Crystal record: Pd2NiSn (P4/mmm)

This crystal was built from Pd2CuSn (P4/mmm) by replacing Cu by Ni.

PBEsol: plane-wave DFT (our DFT code), gave the structure
HSE06: hybrid DFT (our DFT code), relaxed for itself
PET-OMat-S: machine-learned potential, relaxed for itself
TM: meta-GGA DFT (VASP), relaxed for itself

Computing times, on virtual CPUs of a shared AMD EPYC server
Method | k-points | One run
PBEsol (our DFT code) | 9×9×10 | 22 s on 1 CPU
TM (VASP) | 9×9×10 | not given
r2SCAN (VASP) | 9×9×10 | not given
HSEsol (our DFT code) | 7×7×8 | 52 s on 2 CPUs
HSE06 (our DFT code) | 7×7×8 | 66 s on 2 CPUs
RPA@r2SCAN (VASP) | n/a | not given
PET-OMat-S | n/a | under 1 s on 1 CPU
One run is the wall time to compute the 4-atom cell from scratch, at fixed geometry with those k-points, plus any analysis of its bands, orbitals and charges, which differs between methods. The RPA's time for a cell covers about twenty starts of its program, on the primitive cell and several k-meshes, which count as one run.

The properties listed below are for a state with no moment on Ni. The Fermi velocity is from interpolated bands, which at times puts it 10 to 20% too low. HSE06 tends to make a metal's bands too wide and its moments too large, so a GGA is often nearer to measurement. TM is Tao and Mo's meta-GGA, which comes from an expansion of the density matrix. The density of states is a broadened average over interpolated bands, and can be 20% or more from the value at the Fermi level itself. A review of the runs doubts the density of states, as the average over energy may be far from the value at the Fermi level itself, and can even change the other way.

Tetragonal, P4/mmm (No. 123), with a = 3.891 Å, c = 3.879 Å
Ni 1c (1/2, 1/2, 0)
Pd 2e (0, 1/2, 1/2)
Sn 1a (0, 0, 0)

At 0 K, PBEsol finds no imaginary vibration at the zone centre. The RPA's numerical error is about 5 meV per atom in a crystal with a clear gap and 15 in one without, or at times three times that, so it doesn't resolve smaller differences. Its formation energies count from magnetic elements whose own energies can be 0.1 to 0.2 eV per atom off. In RPA@r2SCAN (VASP), at the PBEsol geometry and so with some strain energy, this crystal's formation energy from the elements is −0.443 eV/atom.

Formation energy (eV/atom): PBEsol gives −0.402, HSE06 gives −0.473, PET-OMat-S gives −0.367, TM gives −0.446
Volume per atom (Å³): PBEsol gives 14.68, HSE06 gives 14.89, PET-OMat-S gives 15.37, TM gives 14.77
Bulk modulus (GPa): PBEsol gives 181, HSE06 gives 168, PET-OMat-S gives 150
Density of states at E_F (states/eV per atom): PBEsol gives 0.47, HSE06 gives 0.34, TM gives 0.48
Shear modulus (GPa): PBEsol gives 73, HSE06 gives 67, PET-OMat-S gives 58
Debye temperature from elasticity (K): PBEsol gives 350, HSE06 gives 336, PET-OMat-S gives 315
Highest phonon at Γ (cm⁻¹): PBEsol gives 224, HSE06 gives 217, PET-OMat-S gives 208
Mean Fermi velocity (10⁵ m/s): PBEsol gives 1.8, HSE06 gives 2.6, TM gives 1.8

It has no band gap in PBEsol, and the states at the Fermi level are mainly Ni d and Pd d. It has none in HSEsol or HSE06 either.